Relaxed structures: La3Pt3Bi4

The amount of Hf in La3Pt3Bi4 was varied, by putting it in place of one La atom in cells of 40 and 20 atoms. In each cell the atoms and the lattice relaxed.

La3Pt3Bi4 (I-43d), relaxed in PBEsol (VASP):
{"group": "I-43d", "cell": {"a": 10.105}, "sites": [["Bi", "16c", 0.0856, 0.0856, 0.0856], ["La", "12a", 0, 0.25, 0.375], ["Pt", "12b", 0, 0.25, 0.875]]}

La3Pt3Bi4 (I-43d), relaxed in LAK (VASP):
{"group": "I-43d", "cell": {"a": 10.43}, "sites": [["Bi", "16c", 0.0832, 0.0832, 0.0832], ["La", "12a", 0, 0.25, 0.375], ["Pt", "12b", 0, 0.25, 0.875]]}

La3Pt3Bi4 (I-43d), relaxed in rev-vdW-DF2 (CP2K):
{"group": "I-43d", "cell": {"a": 10.303}, "sites": [["Bi", "16c", 0.086, 0.086, 0.086], ["La", "12a", 0, 0.25, 0.375], ["Pt", "12b", 0, 0.25, 0.875]]}

Hf substituting for La in La3Pt3Bi4 (I-43d), 8.33% Hf, relaxed in PBEsol (VASP):
{"group": "P-4", "cell": {"a": 10.036, "c": 10.123}, "sites": [["Bi", "4h", 0.0824, 0.3376, 0.5366], ["Bi", "4h", 0.0888, 0.1585, 0.2132], ["Bi", "4h", 0.1635, 0.5884, 0.9614], ["Bi", "4h", 0.3277, 0.5907, 0.2945], ["Hf", "1b", 0, 0, 0.5], ["La", "1c", 0.5, 0.5, 0], ["La", "2g", 0, 0.5, 0.2513], ["La", "4h", 0.1258, 0.2511, 0.8747], ["La", "4h", 0.2524, 0.6251, 0.6269], ["Pt", "1a", 0, 0, 0], ["Pt", "1d", 0.5, 0.5, 0.5], ["Pt", "2g", 0, 0.5, 0.7512], ["Pt", "4h", 0.1178, 0.7775, 0.3853], ["Pt", "4h", 0.2503, 0.3779, 0.1256]]}

Hf substituting for La in La3Pt3Bi4 (I-43d), 8.33% Hf, relaxed in rev-vdW-DF2 (CP2K):
{"group": "P-4", "cell": {"a": 10.226, "c": 10.346}, "sites": [["Bi", "4h", 0.0819, 0.3392, 0.5359], ["Bi", "4h", 0.0894, 0.1595, 0.2113], ["Bi", "4h", 0.1636, 0.5893, 0.9618], ["Bi", "4h", 0.3273, 0.5916, 0.2949], ["Hf", "1b", 0, 0, 0.5], ["La", "1c", 0.5, 0.5, 0], ["La", "2g", 0, 0.5, 0.2517], ["La", "4h", 0.1256, 0.2516, 0.8736], ["La", "4h", 0.2531, 0.6258, 0.6271], ["Pt", "1a", 0, 0, 0], ["Pt", "1d", 0.5, 0.5, 0.5], ["Pt", "2g", 0, 0.5, 0.7521], ["Pt", "4h", 0.1156, 0.7845, 0.3869], ["Pt", "4h", 0.2502, 0.3791, 0.1254]]}

Hf substituting for La in La3Pt3Bi4 (I-43d), 16.7% Hf, relaxed in PBEsol (VASP):
{"group": "I-4", "cell": {"a": 9.949, "c": 10.203}, "sites": [["Bi", "8g", 0.0844, 0.1629, 0.2865], ["Bi", "8g", 0.0928, 0.3312, 0.9557], ["Hf", "2c", 0, 0.5, 0.25], ["La", "2a", 0, 0, 0], ["La", "8g", 0.1257, 0.251, 0.6226], ["Pt", "2b", 0, 0, 0.5], ["Pt", "2d", 0, 0.5, 0.75], ["Pt", "8g", 0.1137, 0.7211, 0.1331]]}

Hf substituting for La in La3Pt3Bi4 (I-43d), 16.7% Hf, relaxed in LAK (VASP):
{"group": "I-4", "cell": {"a": 10.248, "c": 10.661}, "sites": [["Bi", "8g", 0.0799, 0.1685, 0.2877], ["Bi", "8g", 0.0888, 0.3214, 0.9485], ["Hf", "2c", 0, 0.5, 0.25], ["La", "2a", 0, 0, 0], ["La", "8g", 0.1226, 0.253, 0.6201], ["Pt", "2b", 0, 0, 0.5], ["Pt", "2d", 0, 0.5, 0.75], ["Pt", "8g", 0.1087, 0.7075, 0.1341]]}

Hf substituting for La in La3Pt3Bi4 (I-43d), 16.7% Hf, relaxed in rev-vdW-DF2 (CP2K):
{"group": "I-4", "cell": {"a": 10.132, "c": 10.444}, "sites": [["Bi", "8g", 0.0839, 0.1619, 0.2853], ["Bi", "8g", 0.0933, 0.3287, 0.9538], ["Hf", "2c", 0, 0.5, 0.25], ["La", "2a", 0, 0, 0], ["La", "8g", 0.1255, 0.2516, 0.6212], ["Pt", "2b", 0, 0, 0.5], ["Pt", "2d", 0, 0.5, 0.75], ["Pt", "8g", 0.1116, 0.7144, 0.1344]]}
